Relaxed structures: NbTe2

In a sheet of NbTe2, one Nb atom in 12 was replaced by Fe or In. All runs used one cell of 36 atoms, in which the atoms and the in-plane lattice relaxed.

A sheet of NbTe2, relaxed in r2SCAN:
36
Lattice="11.1385 6.4308 0 -11.1385 6.4308 0 0 0 16.6832" pbc="T T F"
Te -1.856 1.072 6.523
Te 1.856 1.072 6.523
Te -7.426 4.287 6.523
Te -3.713 4.287 6.523
Te 0 4.287 6.523
Te 3.713 4.287 6.523
Te 7.426 4.287 6.523
Te -5.569 7.503 6.523
Te -1.856 7.503 6.523
Te 1.856 7.503 6.523
Te 5.569 7.503 6.523
Te 0 10.718 6.523
Nb 0 0 8.342
Nb -5.569 3.215 8.342
Nb -1.856 3.215 8.342
Nb 1.856 3.215 8.342
Nb 5.569 3.215 8.342
Nb -7.426 6.431 8.342
Nb -3.713 6.431 8.342
Nb 0 6.431 8.342
Nb 3.713 6.431 8.342
Nb 7.426 6.431 8.342
Nb -1.856 9.646 8.342
Nb 1.856 9.646 8.342
Te -1.856 1.072 10.16
Te 1.856 1.072 10.16
Te -7.426 4.287 10.16
Te -3.713 4.287 10.16
Te 0 4.287 10.16
Te 3.713 4.287 10.16
Te 7.426 4.287 10.16
Te -5.569 7.503 10.16
Te -1.856 7.503 10.16
Te 1.856 7.503 10.16
Te 5.569 7.503 10.16
Te 0 10.718 10.16

Fe substituting for Nb in a sheet of NbTe2, 1 in 12, spin-polarized, relaxed in r2SCAN:
36
Lattice="11.137 6.43 0 -11.137 6.43 0 0 0 16.6832" pbc="T T F"
Te -7.412 4.279 6.503
Te -3.7 4.277 6.511
Te 0 4.301 6.503
Te 3.7 4.277 6.511
Te 7.412 4.279 6.503
Te -5.583 7.495 6.511
Te -1.854 7.518 6.511
Te 1.854 7.518 6.511
Te 5.583 7.495 6.511
Te -1.773 1.024 6.608
Te 1.773 1.024 6.608
Te 0 10.813 6.608
Fe 0 0 8.342
Nb -5.555 3.207 8.342
Nb -1.832 3.231 8.342
Nb 1.832 3.231 8.342
Nb 5.555 3.207 8.342
Nb -7.423 6.401 8.342
Nb -3.712 6.43 8.342
Nb 0 6.446 8.342
Nb 3.712 6.43 8.342
Nb 7.423 6.401 8.342
Nb -1.882 9.658 8.342
Nb 1.882 9.658 8.342
Te -1.773 1.024 10.075
Te 1.773 1.024 10.075
Te 0 10.813 10.075
Te -7.412 4.279 10.18
Te -3.7 4.277 10.172
Te 0 4.301 10.18
Te 3.7 4.277 10.172
Te 7.412 4.279 10.18
Te -5.583 7.495 10.172
Te -1.854 7.518 10.172
Te 1.854 7.518 10.172
Te 5.583 7.495 10.172

Fe substituting for Nb in a sheet of NbTe2, 1 in 12, spin-polarized, relaxed in PBEsol:
36
Lattice="10.7733 6.22 0 -10.7733 6.22 0 0 0 16.6832" pbc="T T F"
Te -7.168 4.138 6.414
Te 7.168 4.138 6.414
Te 0 4.163 6.414
Te -3.577 4.126 6.506
Te 3.577 4.126 6.506
Te -5.411 7.255 6.506
Te -1.785 7.279 6.506
Te 1.785 7.279 6.506
Te 5.411 7.255 6.506
Te -1.689 0.975 6.624
Te 1.689 0.975 6.624
Te 0 10.49 6.624
Fe 0 0 8.342
Nb -5.398 3.116 8.342
Nb 5.398 3.116 8.342
Nb -1.695 3.162 8.342
Nb 1.695 3.162 8.342
Nb -7.188 6.107 8.342
Nb 7.188 6.107 8.342
Nb -3.591 6.22 8.342
Nb 0 6.207 8.342
Nb 3.591 6.22 8.342
Nb -1.89 9.391 8.342
Nb 1.89 9.391 8.342
Te -1.689 0.975 10.059
Te 1.689 0.975 10.059
Te 0 10.49 10.059
Te -3.577 4.126 10.177
Te 3.577 4.126 10.177
Te -5.411 7.255 10.177
Te -1.785 7.279 10.177
Te 1.785 7.279 10.177
Te 5.411 7.255 10.177
Te -7.168 4.138 10.269
Te 7.168 4.138 10.269
Te 0 4.163 10.269

In substituting for Nb in a sheet of NbTe2, 1 in 12, relaxed in r2SCAN:
36
Lattice="11.2009 6.4668 0 -11.2009 6.4668 0 0 0 16.6832" pbc="T T F"
Te -2.014 1.163 6.403
Te 2.014 1.163 6.403
Te 0 10.608 6.403
Te -3.772 4.343 6.507
Te 3.772 4.343 6.507
Te -1.875 7.496 6.507
Te 1.875 7.496 6.507
Te -5.554 7.562 6.507
Te 5.554 7.562 6.507
Te 0 4.248 6.616
Te -7.522 4.343 6.616
Te 7.522 4.343 6.616
In 0 0 8.342
Nb -5.548 3.203 8.342
Nb -2.014 3.183 8.342
Nb 2.014 3.183 8.342
Nb 5.548 3.203 8.342
Nb -3.734 6.467 8.342
Nb 0 6.528 8.342
Nb 3.734 6.467 8.342
Nb -7.437 6.62 8.342
Nb 7.437 6.62 8.342
Nb -1.749 9.598 8.342
Nb 1.749 9.598 8.342
Te 0 4.248 10.067
Te -7.522 4.343 10.067
Te 7.522 4.343 10.067
Te -3.772 4.343 10.176
Te 3.772 4.343 10.176
Te -1.875 7.496 10.176
Te 1.875 7.496 10.176
Te -5.554 7.562 10.176
Te 5.554 7.562 10.176
Te -2.014 1.163 10.28
Te 2.014 1.163 10.28
Te 0 10.608 10.28

In substituting for Nb in a sheet of NbTe2, 1 in 12, relaxed in PBEsol:
36
Lattice="10.826 6.2504 0 -10.826 6.2504 0 0 0 16.6832" pbc="T T F"
Te -1.98 1.143 6.366
Te 1.98 1.143 6.366
Te 0 10.215 6.366
Te -3.657 4.195 6.456
Te 3.657 4.195 6.456
Te -1.804 7.237 6.456
Te 1.804 7.237 6.456
Te -5.365 7.32 6.456
Te 5.365 7.32 6.456
Te 0 4.107 6.585
Te -7.27 4.197 6.585
Te 7.27 4.197 6.585
In 0 0 8.342
Nb -5.371 3.101 8.342
Nb -1.961 3.073 8.342
Nb 1.961 3.073 8.342
Nb 5.371 3.101 8.342
Nb -3.609 6.25 8.342
Nb 0 6.299 8.342
Nb 3.609 6.25 8.342
Nb -7.184 6.412 8.342
Nb 7.184 6.412 8.342
Nb -1.681 9.266 8.342
Nb 1.681 9.266 8.342
Te 0 4.107 10.098
Te -7.27 4.197 10.098
Te 7.27 4.197 10.098
Te -3.657 4.195 10.227
Te 3.657 4.195 10.227
Te -1.804 7.237 10.227
Te 1.804 7.237 10.227
Te -5.365 7.32 10.227
Te 5.365 7.32 10.227
Te -1.98 1.143 10.317
Te 1.98 1.143 10.317
Te 0 10.215 10.317
